Relaxed structures: CaIrGa3

One point defect at a time was put into CaIrGa3: Ga vacancy (5-fold site); Ga vacancy (8-fold site); Ca-on-Ga antisite (8-fold site). The perfect cell has 25 atoms. Its lattice was held, and the atoms relaxed.

CaIrGa3 (I4mm), relaxed in PBEsol:
{"group": "I4mm", "cell": {"a": 4.218, "c": 10.663}, "sites": [["Ca", "2a", 0, 0, 0.9992], ["Ga", "2a", 0, 0, 0.3988], ["Ga", "4b", 0, 0.5, 0.245], ["Ir", "2a", 0, 0, 0.6244]]}

A neutral Ga vacancy (5-fold site) in CaIrGa3 (I4mm), 25-atom cell, relaxed in PBEsol:
{"group": "I4", "cell": {"a": 9.431, "c": 10.663}, "sites": [["Ca", "2a", 0, 0, 0.4043], ["Ca", "8c", 0.0962, 0.7016, 0.8966], ["Ga", "4b", 0, 0.5, 0.1452], ["Ga", "8c", 0.0966, 0.1925, 0.1401], ["Ga", "8c", 0.0979, 0.1998, 0.6498], ["Ga", "8c", 0.1003, 0.7024, 0.301], ["Ir", "2a", 0, 0, 0.0044], ["Ir", "8c", 0.1017, 0.7039, 0.5287]]}

A neutral Ga vacancy (8-fold site) in CaIrGa3 (I4mm), 25-atom cell, relaxed in PBEsol:
24
Lattice="-2.1089 6.3266 5.3315 -6.3266 -2.1089 5.3315 6.3266 2.1089 5.3315" pbc="T T T"
Ca 0 0 0.217
Ga -2.12 -0.152 2.691
Ga 0.137 2.248 2.754
Ir 0 0 3.917
Ca 2.146 1.929 5.341
Ca -1.848 2.148 5.254
Ga -4.24 0.289 5.967
Ga 0 0 6.417
Ga 0.575 4.165 6.839
Ga 3.642 4.271 6.839
Ga -4.218 2.109 7.941
Ga 0.011 6.479 8.022
Ga -2.128 -0.146 8.137
Ga -2.246 4.079 8.086
Ga -0.25 1.96 8.313
Ir 2.023 2.828 8.777
Ir 2.195 5.607 8.777
Ir -2.391 1.973 9.631
Ir -6.044 2.244 9.631
Ca -0.261 4.179 10.586
Ca -4.255 4.398 10.672
Ga 2.131 6.038 11.298
Ga 0.019 6.472 13.468
Ga -1.859 4.367 13.644

A neutral Ca-on-Ga antisite (8-fold site) in CaIrGa3 (I4mm), 25-atom cell, relaxed in PBEsol:
25
Lattice="-2.1089 6.3266 5.3315 -6.3266 -2.1089 5.3315 6.3266 2.1089 5.3315" pbc="T T T"
Ca 0 0 0.005
Ga -2.136 -0.066 2.718
Ga 0.053 2.114 2.714
Ir 0 0 3.968
Ca 2.132 2.087 5.271
Ca -2.025 2.097 5.395
Ga 0 0 6.371
Ga -4.205 0.095 6.398
Ga -4.23 4.123 6.398
Ga -0.156 4.247 6.431
Ga -2.079 0.125 7.943
Ga -4.218 2.109 8.046
Ga -2.162 4.213 8.046
Ga 0.028 6.392 8.049
Ga -0.013 2.082 8.089
Ca 2.109 4.218 8.139
Ir 2.093 1.865 9.373
Ir -6.303 2.083 9.375
Ir -2.132 2.135 9.375
Ir 2.124 6.571 9.373
Ca -4.241 4.239 10.602
Ca -0.083 4.23 10.726
Ga -1.953 2.08 11.762
Ga -0.029 6.202 13.275
Ga -2.096 4.245 13.421
